Relaxed structures: NiB2SiO6

In NiB2SiO6, one Ni atom in 7 was replaced by Fe or Bi. All runs used one cell of 70 atoms, in which the atoms and the lattice relaxed.

NiB2SiO6 (R-3), spin-polarized, relaxed in r2SCAN+rVV10:
{"group": "R-3", "cell": {"a": 4.471, "c": 13.825}, "sites": [["B", "6c", 0, 0, 0.241], ["Ni", "3a", 0, 0, 0], ["O", "18f", 0.0105, 0.3773, 0.909], ["Si", "3b", 0, 0, 0.5]]}

Fe substituting for Ni in NiB2SiO6 (R-3), 1 in 7, spin-polarized, relaxed in r2SCAN:
{"group": "R-3", "cell": {"a": 11.859, "c": 13.948}, "sites": [["B", "6c", 0, 0, 0.2415], ["B", "18f", 0.0472, 0.2376, 0.4259], ["B", "18f", 0.0478, 0.2388, 0.9061], ["Fe", "3a", 0, 0, 0], ["Ni", "18f", 0.0477, 0.2383, 0.6665], ["O", "18f", 0.0024, 0.6527, 0.4246], ["O", "18f", 0.0312, 0.9028, 0.7572], ["O", "18f", 0.0327, 0.5554, 0.9094], ["O", "18f", 0.0459, 0.5854, 0.2417], ["O", "18f", 0.0496, 0.8893, 0.0936], ["O", "18f", 0.0619, 0.921, 0.4247], ["O", "18f", 0.0642, 0.5735, 0.575], ["Si", "3b", 0, 0, 0.5], ["Si", "18f", 0.0484, 0.2386, 0.1675]]}

Fe substituting for Ni in NiB2SiO6 (R-3), 1 in 7, spin-polarized, relaxed in PBEsol:
{"group": "R-3", "cell": {"a": 11.86, "c": 13.865}, "sites": [["B", "6c", 0, 0, 0.2419], ["B", "18f", 0.0472, 0.8094, 0.4256], ["B", "18f", 0.048, 0.8091, 0.9066], ["Fe", "3a", 0, 0, 0], ["Ni", "18f", 0.0476, 0.8094, 0.6665], ["O", "18f", 0.0019, 0.3487, 0.4242], ["O", "18f", 0.032, 0.129, 0.757], ["O", "18f", 0.0335, 0.4772, 0.9096], ["O", "18f", 0.0459, 0.4612, 0.2423], ["O", "18f", 0.049, 0.1587, 0.0924], ["O", "18f", 0.0614, 0.1413, 0.4242], ["O", "18f", 0.0632, 0.49, 0.5755], ["Si", "3b", 0, 0, 0.5], ["Si", "18f", 0.0482, 0.8096, 0.1675]]}

Fe substituting for Ni in NiB2SiO6 (R-3), 1 in 7, spin-polarized, relaxed in r2SCAN+rVV10:
{"group": "R-3", "cell": {"a": 11.842, "c": 13.875}, "sites": [["B", "6c", 0, 0, 0.2418], ["B", "18f", 0.0472, 0.8096, 0.4256], ["B", "18f", 0.0478, 0.809, 0.9064], ["Fe", "3a", 0, 0, 0], ["Ni", "18f", 0.0477, 0.8094, 0.6665], ["O", "18f", 0.0024, 0.3495, 0.4244], ["O", "18f", 0.0314, 0.1287, 0.757], ["O", "18f", 0.033, 0.4774, 0.9096], ["O", "18f", 0.0459, 0.4607, 0.242], ["O", "18f", 0.0495, 0.1601, 0.0933], ["O", "18f", 0.0617, 0.141, 0.4245], ["O", "18f", 0.064, 0.4905, 0.5753], ["Si", "3b", 0, 0, 0.5], ["Si", "18f", 0.0484, 0.8098, 0.1675]]}

Bi substituting for Ni in NiB2SiO6 (R-3), 1 in 7, spin-polarized, relaxed in r2SCAN:
{"group": "R-3", "cell": {"a": 11.966, "c": 14.245}, "sites": [["B", "6c", 0, 0, 0.2433], ["B", "18f", 0.0448, 0.8091, 0.4264], ["B", "18f", 0.0506, 0.8065, 0.9007], ["Bi", "3a", 0, 0, 0], ["Ni", "18f", 0.0469, 0.8097, 0.6654], ["O", "18f", 0.0058, 0.3529, 0.4258], ["O", "18f", 0.028, 0.1266, 0.7569], ["O", "18f", 0.0298, 0.4747, 0.9111], ["O", "18f", 0.0451, 0.461, 0.2396], ["O", "18f", 0.0498, 0.1682, 0.1016], ["O", "18f", 0.0636, 0.1401, 0.426], ["O", "18f", 0.0688, 0.4929, 0.5739], ["Si", "3b", 0, 0, 0.5], ["Si", "18f", 0.0522, 0.8108, 0.1715]]}

Bi substituting for Ni in NiB2SiO6 (R-3), 1 in 7, spin-polarized, relaxed in PBEsol:
{"group": "R-3", "cell": {"a": 11.965, "c": 14.151}, "sites": [["B", "6c", 0, 0, 0.2444], ["B", "18f", 0.0447, 0.2356, 0.4258], ["B", "18f", 0.0508, 0.2443, 0.9007], ["Bi", "3a", 0, 0, 0], ["Ni", "18f", 0.0471, 0.2375, 0.6654], ["O", "18f", 0.0055, 0.6538, 0.4249], ["O", "18f", 0.0291, 0.9016, 0.7558], ["O", "18f", 0.0304, 0.5563, 0.9119], ["O", "18f", 0.0455, 0.5834, 0.24], ["O", "18f", 0.0494, 0.8819, 0.1019], ["O", "18f", 0.0628, 0.9224, 0.4254], ["O", "18f", 0.0678, 0.5758, 0.5742], ["Si", "3b", 0, 0, 0.5], ["Si", "18f", 0.0524, 0.2417, 0.1718]]}

Bi substituting for Ni in NiB2SiO6 (R-3), 1 in 7, spin-polarized, relaxed in r2SCAN+rVV10:
{"group": "R-3", "cell": {"a": 11.948, "c": 14.161}, "sites": [["B", "6c", 0, 0, 0.2439], ["B", "18f", 0.0447, 0.8091, 0.426], ["B", "18f", 0.0507, 0.8065, 0.901], ["Bi", "3a", 0, 0, 0], ["Ni", "18f", 0.047, 0.8096, 0.6655], ["O", "18f", 0.0058, 0.3526, 0.4254], ["O", "18f", 0.0283, 0.1269, 0.7564], ["O", "18f", 0.03, 0.4746, 0.9115], ["O", "18f", 0.0452, 0.4613, 0.2399], ["O", "18f", 0.0498, 0.1681, 0.1016], ["O", "18f", 0.0634, 0.1401, 0.4257], ["O", "18f", 0.0686, 0.4926, 0.5741], ["Si", "3b", 0, 0, 0.5], ["Si", "18f", 0.0523, 0.8108, 0.1716]]}
